Relaxed structures: LiO

The crystal structure of LiO was changed from P63/mmc to rocksalt, zinc blende or wurtzite. The composition was held, and the atoms and the lattice relaxed within each structure's symmetry.

LiO (P63/mmc), started as P63/mmc, relaxed in LDA (GPAW):
{"group": "P6_3/mmc", "cell": {"a": 3.109, "c": 7.461}, "sites": [["Li", "2a", 0, 0, 0], ["Li", "2c", "1/3", "2/3", 0.25], ["O", "4f", "1/3", "2/3", 0.6487]]}

LiO (P63/mmc), started as P63/mmc, relaxed in MS2 (GPAW):
{"group": "P6_3/mmc", "cell": {"a": 3.146, "c": 7.634}, "sites": [["Li", "2a", 0, 0, 0], ["Li", "2c", "1/3", "2/3", 0.25], ["O", "4f", "1/3", "2/3", 0.6484]]}

LiO (Fm-3m), unstable to distortion according to a learned potential, relaxed in LDA (GPAW):
{"group": "Fm-3m", "cell": {"a": 3.971}, "sites": [["Li", "4a", 0, 0, 0], ["O", "4b", 0, 0, 0.5]]}

LiO (Fm-3m), unstable to distortion according to a learned potential, relaxed in MS2 (GPAW):
{"group": "Fm-3m", "cell": {"a": 4.044}, "sites": [["Li", "4a", 0, 0, 0], ["O", "4b", 0, 0, 0.5]]}

LiO (F-43m), unstable to distortion according to a learned potential, relaxed in r2SCAN (VASP):
{"group": "F-43m", "cell": {"a": 4.367}, "sites": [["Li", "4a", 0, 0, 0], ["O", "4d", 0.25, 0.25, 0.75]]}

LiO (F-43m), unstable to distortion according to a learned potential, relaxed in PBEsol (VASP):
{"group": "F-43m", "cell": {"a": 4.377}, "sites": [["Li", "4a", 0, 0, 0], ["O", "4d", 0.25, 0.25, 0.75]]}

LiO (F-43m), unstable to distortion according to a learned potential, relaxed in LDA (GPAW):
{"group": "F-43m", "cell": {"a": 4.345}, "sites": [["Li", "4a", 0, 0, 0], ["O", "4d", 0.25, 0.25, 0.75]]}

LiO (F-43m), unstable to distortion according to a learned potential, relaxed in TM (VASP):
{"group": "F-43m", "cell": {"a": 4.359}, "sites": [["Li", "4a", 0, 0, 0], ["O", "4d", 0.25, 0.25, 0.75]]}

LiO (F-43m), unstable to distortion according to a learned potential, relaxed in MS2 (GPAW):
{"group": "F-43m", "cell": {"a": 4.425}, "sites": [["Li", "4a", 0, 0, 0], ["O", "4d", 0.25, 0.25, 0.75]]}

LiO (P63/mmc), started as wurtzite, unstable to distortion according to a learned potential, relaxed in LDA (GPAW):
{"group": "P6_3/mmc", "cell": {"a": 3.326, "c": 3.852}, "sites": [["Li", "2d", "1/3", "2/3", 0.75], ["O", "2c", "1/3", "2/3", 0.25]]}

LiO (P63/mmc), started as wurtzite, unstable to distortion according to a learned potential, relaxed in MS2 (GPAW):
{"group": "P6_3/mmc", "cell": {"a": 3.352, "c": 3.987}, "sites": [["Li", "2d", "1/3", "2/3", 0.75], ["O", "2c", "1/3", "2/3", 0.25]]}
